Computed properties of Tl4As3Bi (P-43m)

Tl4As3Bi was modelled from Ga4As3Bi (P-43m) by replacing Ga by Tl.

How was it computed?
Structure relaxed by r2SCAN in our DFT code. Relaxed separately: the hybrid HSE06 (our DFT code), PBEsol (our DFT code) and the machine-learned potential MACE-MPA-0.

Computing times, on virtual CPUs of a shared AMD EPYC server
Method | k-points | One run
r2SCAN (our DFT code) | 7×7×7 | 65 s on 1 CPU
r2SCAN (VASP) | 7×7×7 | not given
PBEsol (our DFT code) | 7×7×7 | 57 s on 1 CPU
LAK (VASP) | 7×7×7 | not given
HSE06 (our DFT code) | 7×7×7 | 1.7 min on 12 CPUs
MACE-MPA-0 | n/a | under 1 s on 1 CPU
One run is the wall time to compute the 8-atom cell from scratch, at fixed geometry with those k-points, plus any analysis of its bands, orbitals and charges, which differs between methods.

HSE06 tends to make a metal's bands too wide and its moments too large, so a GGA is often nearer to measurement. The density of states is a broadened average over interpolated bands, and can be 20% or more from the value at the Fermi level itself.

Where are the atoms?
{"space_group": "P-43m (No. 215)", "abc_angstrom": [6.432, 6.432, 6.432], "angles": [90, 90, 90], "sites": [["Tl", "4e", 0.261, 0.261, 0.261], ["As", "3c", 0, 0.5, 0.5], ["Bi", "1a", 0, 0, 0]]}

What is known of its stability?
At 0 K, r2SCAN finds no imaginary vibration at the zone centre. In r2SCAN it is unstable against its elements.

What does the calculation predict?
Formation energy (eV/atom): r2SCAN gives 0.110, HSE06 gives 0.112, PBEsol gives 0.198, MACE-MPA-0 gives 0.166
Volume per atom (Å³): r2SCAN gives 33.26, HSE06 gives 32.94, PBEsol gives 32.69, MACE-MPA-0 gives 34.00
Bulk modulus (GPa): HSE06 gives 42, PBEsol gives 41, MACE-MPA-0 gives 31
Density of states at E_F (states/eV per atom): r2SCAN gives 0.10, HSE06 gives 0.06, PBEsol gives 0.15
Shear modulus (GPa): HSE06 gives 19, PBEsol gives 13, MACE-MPA-0 gives 5
Debye temperature from elasticity (K): HSE06 gives 161, PBEsol gives 136, MACE-MPA-0 gives 85
Highest phonon at Γ (cm⁻¹): r2SCAN gives 170, HSE06 gives 175, PBEsol gives 170, MACE-MPA-0 gives 137

It has no band gap in r2SCAN, and the states at the Fermi level are mainly As p and Bi p. It has none in HSE06 either. GAM in the program VASP disagrees on the volume per atom, giving 37.59 Å³.